Relaxed structures: Ge2BiSb3Te8

One point defect at a time was put into Ge2BiSb3Te8: Bi-on-Sb antisite (next to 3 Sb and 3 Te); Te vacancy (site 1 of 8); Cu interstitial. The perfect cell has 28 atoms. Its lattice was held, and the atoms relaxed.

Ge2BiSb3Te8 (P1), relaxed in PBEsol:
28
Lattice="-0.0321 -8.6058 -0.0786 0.6333 -4.368 -7.3428 13.0785 -2.1005 0.0564" pbc="T T T"
Ge 13.662 -15.058 -7.361
Ge 13.678 -10.755 -7.322
Sb 6.057 -12.908 -6.929
Sb 6.074 -8.606 -6.89
Te 12.076 -12.904 -6.243
Te 12.092 -8.601 -6.203
Te 4.257 -10.849 -5.847
Te 4.273 -6.546 -5.808
Te 9.745 -10.72 -5.285
Te 9.761 -6.417 -5.246
Te 2.075 -8.677 -4.789
Te 2.091 -4.374 -4.749
Bi 7.858 -8.636 -4.229
Bi 7.874 -4.334 -4.19
Ge 0.324 -6.487 -3.694
Ge 0.34 -2.184 -3.655
Sb 5.662 -10.735 -3.164
Sb 5.678 -6.432 -3.125
Te 11.705 -10.711 -2.576
Te 11.721 -6.408 -2.536
Te 3.791 -8.654 -2.194
Te 3.807 -4.351 -2.154
Te 9.414 -8.523 -1.547
Te 9.43 -4.22 -1.508
Te 1.749 -6.496 -1.095
Te 1.765 -2.194 -1.055
Sb 7.586 -6.466 -0.548
Sb 7.602 -2.163 -0.508

A neutral Bi-on-Sb antisite (next to 3 Sb and 3 Te) in Ge2BiSb3Te8 (P1), 28-atom cell, relaxed in PBEsol:
28
Lattice="-0.0321 -8.6058 -0.0786 0.6333 -4.368 -7.3428 13.0785 -2.1005 0.0564" pbc="T T T"
Ge 0.63 -8.665 -7.375
Sb 5.995 -12.883 -6.909
Sb 6.017 -8.654 -6.861
Te 12.093 -12.909 -6.264
Te 12.11 -8.606 -6.226
Te 4.116 -10.826 -5.836
Te 4.27 -6.527 -5.792
Te 9.744 -10.733 -5.283
Te 9.788 -6.433 -5.209
Te 2.091 -8.658 -4.794
Te 2.097 -4.371 -4.755
Bi 7.864 -8.626 -4.212
Bi 7.892 -4.337 -4.169
Ge 0.326 -10.786 -3.742
Ge 13.369 -8.582 -3.643
Sb 5.628 -10.744 -3.218
Sb 5.684 -6.437 -3.124
Te 11.725 -10.721 -2.599
Te 11.796 -6.421 -2.555
Te 3.804 -8.646 -2.169
Te 3.814 -4.335 -2.134
Te 9.431 -8.511 -1.557
Te 9.447 -4.275 -1.526
Te 1.754 -6.485 -1.12
Te 1.787 -2.183 -1.066
Sb 7.609 -6.455 -0.537
Bi 7.57 -2.145 -0.489
Ge 13.034 -10.692 -0.024

A neutral Te vacancy (site 1 of 8) in Ge2BiSb3Te8 (P1), 28-atom cell, relaxed in PBEsol:
27
Lattice="-0.0321 -8.6058 -0.0786 0.6333 -4.368 -7.3428 13.0785 -2.1005 0.0564" pbc="T T T"
Ge 13.687 -10.739 -7.301
Sb 6.297 -13.177 -7.034
Sb 5.946 -8.785 -6.838
Te 12.018 -12.788 -6.194
Te 12.061 -8.449 -6.089
Te 4.339 -6.513 -5.795
Te 9.71 -6.484 -5.379
Te 9.813 -10.793 -5.315
Te 2.089 -8.593 -4.739
Te 2.062 -4.132 -4.685
Bi 7.881 -8.627 -4.225
Bi 7.937 -4.358 -4.173
Ge 0.305 -10.742 -3.709
Ge 0.557 -6.511 -3.679
Sb 5.555 -10.8 -3.379
Sb 5.719 -6.492 -3.151
Te 11.677 -10.533 -2.528
Te 11.657 -6.314 -2.497
Te 3.904 -8.669 -2.127
Te 3.798 -4.351 -2.13
Te 9.673 -4.445 -1.609
Te 9.338 -8.652 -1.54
Te 1.707 -2.013 -0.969
Te 1.724 -6.325 -0.915
Sb 7.14 -2.439 -0.767
Sb 7.654 -6.457 -0.556
Ge 13.011 -10.691 -0.031

A neutral Cu interstitial in Ge2BiSb3Te8 (P1), 28-atom cell, relaxed in PBEsol:
29
Lattice="-0.0321 -8.6058 -0.0786 0.6333 -4.368 -7.3428 13.0785 -2.1005 0.0564" pbc="T T T"
Ge 13.598 -15.051 -7.363
Ge 13.673 -10.797 -7.31
Sb 6.025 -12.935 -6.939
Sb 6.086 -8.582 -6.905
Te 12.002 -12.898 -6.262
Te 11.988 -8.627 -6.302
Te 4.348 -10.843 -5.824
Te 4.232 -6.551 -5.839
Te 9.611 -10.737 -5.323
Te 9.733 -6.42 -5.23
Te 2.082 -8.714 -4.811
Te 2.069 -4.343 -4.788
Bi 7.79 -8.623 -4.221
Bi 7.796 -4.362 -4.187
Cu 11.521 -8.492 -3.753
Ge 13.357 -12.894 -3.719
Ge 0.795 -6.534 -3.69
Sb 5.614 -6.451 -3.159
Sb 5.688 -10.741 -3.134
Te 11.588 -10.793 -2.582
Te 11.651 -6.268 -2.475
Te 3.797 -8.697 -2.164
Te 3.82 -4.354 -2.133
Te 9.355 -8.502 -1.558
Te 9.291 -4.21 -1.511
Te 1.72 -6.509 -1.074
Te 1.698 -2.194 -1.071
Sb 7.472 -6.464 -0.568
Sb 7.534 -2.14 -0.485
